Relaxed structures: FeP

In FeP, every P atom was replaced by B or As. Each began in the structure of FeP, and the atoms and the lattice relaxed within its symmetry.

FeB (Pnma), relaxed in PBE (VASP) (doubtful):
{"group": "Pnma", "cell": {"a": 4.633, "b": 2.553, "c": 5.537}, "sites": [["B", "4c", 0.1424, 0.25, 0.4544], ["Fe", "4c", 0.018, 0.25, 0.8156]]}

FeAs (Pnma), held on the lattice of FeP, spin-polarized, relaxed in PBE (VASP):
{"group": "Pnma", "cell": {"a": 5.16, "b": 3.049, "c": 5.772}, "sites": [["As", "4c", 0.1945, 0.25, 0.4301], ["Fe", "4c", 0.0048, 0.25, 0.8015]]}
